Relaxed structures: In2SeS

Sheets with different numbers of layers were taken from layered In2SeS, stacked as in the bulk. Each sheet stands free in vacuum, and its atoms and in-plane lattice relaxed.

In2SeS (Cm), relaxed in PBE+D3(BJ) (GPAW):
{"group": "Cm", "cell": {"a": 16.463, "b": 3.948, "c": 12.278, "beta": 124.22}, "sites": [["In", "2a", 0.0008, 0, 0.0024], ["In", "2a", 0.0152, 0.5, 0.3725], ["In", "2a", 0.1656, 0.5, 0.3323], ["In", "2a", 0.1827, 0, 0.7036], ["In", "2a", 0.3358, 0, 0.6685], ["In", "2a", 0.346, 0.5, 0.0337], ["S", "2a", 0.0651, 0.5, 0.6099], ["S", "2a", 0.1737, 0, 0.2085], ["S", "2a", 0.2281, 0, 0.9379], ["Se", "2a", 0.0201, 0.5, 0.876], ["Se", "2a", 0.3503, 0.5, 0.5373], ["Se", "2a", 0.3858, 0.5, 0.2751]]}

A sheet of In2SeS (Cm), 2 layers, relaxed in PBE+D3(BJ) (GPAW):
24
Lattice="10.4103 -0.0001 0 -0.7462 3.8705 0 0 0 26.6104" pbc="T T F"
Se 8.968 1.729 6.467
Se 5.183 3.006 6.456
S 2.243 0.432 6.677
In 0.029 0.006 7.827
In 6.706 1.293 7.778
In 2.965 2.579 7.827
In 6.706 1.293 10.567
In 3.008 2.587 10.613
In 9.646 3.867 10.612
S 5.251 3.02 11.734
S 8.905 1.717 11.752
Se 2.235 0.431 11.935
Se 4.516 0.871 14.681
Se 7.55 3.463 14.686
S 0.817 2.165 14.884
In 2.288 0.441 16.031
In 9.017 1.739 16.041
In 5.292 3.027 15.996
In 2.334 0.45 18.818
In 8.977 1.731 18.829
In 5.285 3.026 18.782
S 4.571 0.881 19.947
S 7.484 3.45 19.969
Se 0.825 2.166 20.159
